Relaxed structures: Ga2PAs

In Ga2PAs, every Ga atom was replaced by Al or In. Each began in the structure of Ga2PAs, and the atoms and the lattice relaxed within its symmetry.

Ga2PAs (Pmn21), relaxed in PBEsol (VASP):
{"group": "Pmn2_1", "cell": {"a": 3.91, "b": 6.772, "c": 6.438}, "sites": [["As", "2a", 0, 0.0866, 0.6281], ["Ga", "2a", 0, 0.0916, 0.0073], ["Ga", "2a", 0, 0.424, 0.4929], ["P", "2a", 0, 0.4207, 0.1238]]}

Ga2PAs (Pmn21), relaxed in SCAN (VASP):
{"group": "Pmn2_1", "cell": {"a": 3.912, "b": 6.785, "c": 6.449}, "sites": [["As", "2a", 0, 0.0839, 0.6288], ["Ga", "2a", 0, 0.0935, 0.008], ["Ga", "2a", 0, 0.4202, 0.4926], ["P", "2a", 0, 0.423, 0.1226]]}

Al2PAs (Pmn21), relaxed in PBEsol (VASP):
{"group": "Pmn2_1", "cell": {"a": 3.934, "b": 6.814, "c": 6.458}, "sites": [["Al", "2a", 0, 0.091, 0.0074], ["Al", "2a", 0, 0.4238, 0.4935], ["As", "2a", 0, 0.087, 0.6276], ["P", "2a", 0, 0.4208, 0.1236]]}

Al2PAs (Pmn21), relaxed in SCAN (VASP):
{"group": "Pmn2_1", "cell": {"a": 3.928, "b": 6.805, "c": 6.457}, "sites": [["Al", "2a", 0, 0.0908, 0.0072], ["Al", "2a", 0, 0.4231, 0.4937], ["As", "2a", 0, 0.0864, 0.628], ["P", "2a", 0, 0.4208, 0.1231]]}

In2PAs (Pmn21), relaxed in PBEsol (VASP):
{"group": "Pmn2_1", "cell": {"a": 4.222, "b": 7.314, "c": 6.929}, "sites": [["As", "2a", 0, 0.0867, 0.6278], ["In", "2a", 0, 0.0911, 0.0074], ["In", "2a", 0, 0.4229, 0.4933], ["P", "2a", 0, 0.4212, 0.1235]]}

In2PAs (Pmn21), relaxed in SCAN (VASP):
{"group": "Pmn2_1", "cell": {"a": 4.236, "b": 7.292, "c": 6.941}, "sites": [["As", "2a", 0, 0.0838, 0.6272], ["In", "2a", 0, 0.0924, 0.0055], ["In", "2a", 0, 0.4208, 0.4945], ["P", "2a", 0, 0.423, 0.1249]]}

Al2PAs (Pmn21), held on the lattice of Ga2PAs, relaxed in PBEsol (VASP):
{"group": "Pmn2_1", "cell": {"a": 3.91, "b": 6.772, "c": 6.438}, "sites": [["Al", "2a", 0, 0.091, 0.0072], ["Al", "2a", 0, 0.4238, 0.4931], ["As", "2a", 0, 0.0871, 0.6279], ["P", "2a", 0, 0.4209, 0.1238]]}

Al2PAs (Pmn21), held on the lattice of Ga2PAs, relaxed in SCAN (VASP):
{"group": "Pmn2_1", "cell": {"a": 3.911, "b": 6.775, "c": 6.446}, "sites": [["Al", "2a", 0, 0.0912, 0.007], ["Al", "2a", 0, 0.4228, 0.4934], ["As", "2a", 0, 0.0862, 0.6282], ["P", "2a", 0, 0.4213, 0.1233]]}
